Crystal record: Zr3CoNi2Zn3 (P-62m)

Zr3CoNi2Zn3 was derived from Zr3CoNi2Al3 (P-62m) by replacing Al by Zn.

How was it computed?
The geometry is from r2SCAN (our DFT code, 500 eV cutoff) under symmetry constraints. Values from the hybrid HSE06 (our DFT code) and PBEsol (our DFT code) follow a separate relaxation.

Computing times, on virtual CPUs of a shared AMD EPYC server
Method | k-points | One run
r2SCAN (our DFT code) | 5×5×8 | 1.8 min on 1 CPU
r2SCAN (VASP) | 5×5×8 | not given
PBEsol (our DFT code) | 5×5×8 | 62 s on 1 CPU
r2SCAN (our DFT code, second run) | 5×5×8 | 79 s on 1 CPU
HSE06 (our DFT code) | 5×5×8 | 2.2 min on 8 CPUs
One run is the wall time to compute the 9-atom cell from scratch, at fixed geometry with those k-points, plus any analysis of its bands, orbitals and charges, which differs between methods.

r2SCAN tends to overstate a metal's moments. HSE06 tends to make a metal's bands too wide and its moments too large, so a GGA is often nearer to measurement. The density of states is a broadened average over interpolated bands, and can be 20% or more from the value at the Fermi level itself. Bulk Zr3CoNi2Zn3 was computed with parallel spins. At its relaxed geometry under PBEsol, one antiparallel start ends within 15 meV per magnetic atom, so the true order is left open. That test may not hold for r2SCAN, which finds much larger moments.

Where are the atoms?
The crystal is hexagonal (P-62m). Its primitive cell in POSCAR format:
Zr3CoNi2Zn3
1.0
6.8655 0 0
-3.4328 5.9457 0
0 0 3.396
Zn Co Ni Zr
3 1 2 3
Direct
0.7399 0 0.5
0.2601 0.2601 0.5
0 0.7399 0.5
0 0 0
0.3333 0.6667 0.5
0.6667 0.3333 0.5
0.4019 0 0
0.5981 0.5981 0
0 0.4019 0

What is known of its stability?
At 0 K, PBEsol finds no imaginary vibration at the zone centre.

What does the calculation predict?
Property | Method and value
Formation energy (eV/atom) | r2SCAN gives −0.370, HSE06 gives −0.336, PBEsol gives −0.397
Spin moment per atom (μB) | r2SCAN gives 0.06, HSE06 gives 0.10, PBEsol gives 0.03
Volume per atom (Å³) | r2SCAN gives 15.40, HSE06 gives 15.66, PBEsol gives 15.03
Bulk modulus (GPa) | PBEsol gives 148
Density of states at E_F (states/eV per atom) | r2SCAN gives 0.73, HSE06 gives 0.57, PBEsol gives 0.84
Shear modulus (GPa) | PBEsol gives 43

It has no band gap in r2SCAN. It has none in HSE06 either.